Relaxed structures: Mg2GeSi2O8

One point defect at a time was put into Mg2GeSi2O8: O vacancy (site 2 of 4); Ge-on-Mg antisite. The perfect cell has 26 atoms. Its lattice was held, and the atoms relaxed.

Mg2GeSi2O8 (C2/m), relaxed in HSE06 (VASP):
{"group": "C2/m", "cell": {"a": 12.227, "b": 2.939, "c": 9.356, "beta": 125.79}, "sites": [["Ge", "2a", 0, 0, 0], ["Mg", "4i", 0.2393, 0, 0.6422], ["O", "4i", 0.0521, 0.5, 0.9069], ["O", "4i", 0.0893, 0, 0.7065], ["O", "4i", 0.1306, 0.5, 0.4536], ["O", "4i", 0.1611, 0, 0.1973], ["Si", "4i", 0.0246, 0.5, 0.7147]]}

A neutral O vacancy (site 2 of 4) in Mg2GeSi2O8 (C2/m), 26-atom cell, relaxed in HSE06 (VASP) (doubtful: the result may have an error that comes from the set-up or the analysis):
25
Lattice="0 -5.8785 0 6.1136 -1.4696 -0.0248 0.6724 1.4696 7.5862" pbc="T T T"
Ge 5.624 -1.391 0.212
O 4.666 -5.898 0.768
O 4.658 -2.808 0.752
O 0.895 -2.855 1.332
O 0.815 -0.009 1.377
Si 4.137 -5.856 2.277
Si 4.135 -2.916 2.256
O 3.311 -4.389 2.367
O 3.297 -1.443 2.449
Mg 1.171 -4.385 2.609
Mg 1.172 -1.459 2.677
O 5.275 -5.858 3.425
O 5.249 -2.97 3.43
O 1.564 -2.996 4.11
O 1.515 -0.032 4.13
Mg 5.665 -4.421 4.899
Mg 5.597 -1.496 4.866
O 3.491 -1.553 5.174
O 3.404 -4.545 5.34
Si 2.633 -3.036 5.327
Si 2.537 -0.133 5.388
O 6.103 -5.923 6.1
O 6.039 -2.934 6.132
O 2.073 -2.899 6.817
Ge 1.349 -1.278 7.193

A neutral O vacancy (site 2 of 4) in Mg2GeSi2O8 (C2/m), 26-atom cell, relaxed in PBEsol (Quantum ESPRESSO) (doubtful: the result may have an error that comes from the set-up or the analysis):
25
Lattice="0 -5.9126 0 6.0871 -1.4782 -0.0158 0.6808 1.4782 7.6179" pbc="T T T"
Ge 5.666 -1.382 0.202
O 4.684 -2.828 0.738
O 4.675 -5.921 0.755
O 0.887 -2.882 1.363
O 0.864 -0.014 1.395
Si 4.134 -5.894 2.274
Si 4.141 -2.934 2.251
O 3.306 -4.415 2.357
O 3.291 -1.457 2.445
Mg 1.181 -4.414 2.633
Mg 1.179 -1.476 2.699
O 5.259 -5.897 3.45
O 5.235 -2.989 3.455
O 1.555 -3.012 4.129
O 1.509 -0.029 4.142
Mg 5.621 -4.452 4.925
Mg 5.561 -1.506 4.887
O 3.469 -1.554 5.225
O 3.392 -4.566 5.388
Si 2.606 -3.048 5.372
Si 2.506 -0.126 5.429
O 6.109 -5.966 6.112
O 5.979 -2.956 6.155
O 2.034 -2.92 6.876
Ge 1.298 -1.269 7.249

A neutral O vacancy (site 2 of 4) in Mg2GeSi2O8 (C2/m), 26-atom cell, relaxed in r2SCAN (VASP) (doubtful: the result may have an error that comes from the set-up or the analysis):
25
Lattice="0 -5.8899 0 6.0583 -1.4725 -0.0208 0.6713 1.4725 7.593" pbc="T T T"
Ge 5.593 -1.388 0.202
O 4.613 -2.815 0.74
O 4.617 -5.904 0.756
O 0.88 -2.869 1.356
O 0.824 -0.013 1.392
Si 4.094 -2.923 2.249
Si 4.093 -5.868 2.271
O 3.271 -4.399 2.368
O 3.257 -1.448 2.45
Mg 1.162 -4.396 2.627
Mg 1.163 -1.467 2.692
O 5.23 -5.872 3.426
O 5.204 -2.976 3.432
O 1.553 -3.001 4.121
O 1.508 -0.029 4.138
Mg 5.603 -4.431 4.899
Mg 5.551 -1.5 4.863
O 3.475 -1.551 5.188
O 3.399 -4.548 5.348
Si 2.619 -3.039 5.344
Si 2.527 -0.127 5.403
O 6.056 -5.936 6.091
O 5.975 -2.943 6.131
O 2.059 -2.909 6.839
Ge 1.331 -1.271 7.214

A neutral Ge-on-Mg antisite in Mg2GeSi2O8 (C2/m), 26-atom cell, relaxed in HSE06 (VASP):
26
Lattice="0 -5.8785 0 6.1136 -1.4696 -0.0248 0.6724 1.4696 7.5862" pbc="T T T"
Ge 6.11 -1.464 0.025
Ge 0.037 -2.948 0.06
O 4.965 -5.858 0.645
O 4.957 -2.963 0.611
O 1.029 -2.925 1.461
O 0.861 -0.011 1.542
Si 4.233 -5.852 2.106
O 3.341 -4.413 2.111
Si 4.235 -2.975 2.081
O 3.462 -1.476 2.197
Mg 1.226 -4.403 2.717
Mg 1.216 -1.474 2.742
O 5.297 -3.128 3.24
O 5.293 -5.705 3.269
O 1.691 0.013 4.107
O 1.548 -2.951 4.177
Mg 5.538 -4.402 4.769
Ge 5.518 -1.47 4.987
O 3.389 -4.386 5.414
Si 2.493 -2.955 5.469
Si 2.542 0.026 5.456
O 3.245 -1.478 5.558
O 5.838 -5.852 6.096
O 5.961 -2.966 6.076
O 1.768 -3.002 6.918
O 1.753 0.068 6.876

A neutral Ge-on-Mg antisite in Mg2GeSi2O8 (C2/m), 26-atom cell, relaxed in PBEsol (Quantum ESPRESSO):
26
Lattice="0 -5.9126 0 6.0871 -1.4782 -0.0158 0.6808 1.4782 7.6179" pbc="T T T"
Ge 6.082 -1.473 0.036
Ge 0.041 -2.964 0.06
O 4.919 -5.894 0.65
O 4.916 -2.978 0.615
O 1.026 -2.942 1.481
O 0.857 -0.011 1.561
Si 4.2 -5.886 2.127
O 3.306 -4.437 2.133
Si 4.206 -2.991 2.101
O 3.421 -1.485 2.221
Mg 1.219 -4.427 2.733
Mg 1.224 -1.484 2.756
O 5.261 -5.746 3.307
O 5.268 -3.137 3.278
O 1.691 0.013 4.118
O 1.538 -2.969 4.19
Mg 5.511 -4.426 4.807
Ge 5.528 -1.478 4.986
O 3.4 -4.41 5.428
Si 2.496 -2.972 5.486
Si 2.554 0.024 5.474
O 3.27 -1.49 5.554
O 5.826 -5.882 6.122
O 5.948 -2.986 6.102
O 1.787 0.063 6.919
O 1.804 -3.016 6.963

A neutral Ge-on-Mg antisite in Mg2GeSi2O8 (C2/m), 26-atom cell, relaxed in r2SCAN (VASP):
26
Lattice="0 -5.8899 0 6.0583 -1.4725 -0.0208 0.6713 1.4725 7.593" pbc="T T T"
Ge 6.05 -1.467 0.031
Ge 0.037 -2.954 0.06
O 4.898 -5.872 0.646
O 4.896 -2.966 0.612
O 1.021 -2.93 1.476
O 0.856 -0.011 1.554
Si 4.168 -5.863 2.112
O 3.282 -4.419 2.115
Si 4.175 -2.981 2.085
O 3.402 -1.48 2.207
Mg 1.212 -4.412 2.729
Mg 1.215 -1.477 2.751
O 5.239 -3.137 3.246
O 5.231 -5.712 3.276
O 1.716 0.012 4.1
O 1.537 -2.957 4.185
Mg 5.486 -4.409 4.773
Ge 5.491 -1.475 4.98
O 3.39 -4.39 5.42
Si 2.492 -2.961 5.476
Si 2.554 0.025 5.461
O 3.254 -1.486 5.559
O 5.78 -5.861 6.097
O 5.901 -2.974 6.079
O 1.772 -3.006 6.931
O 1.76 0.065 6.883
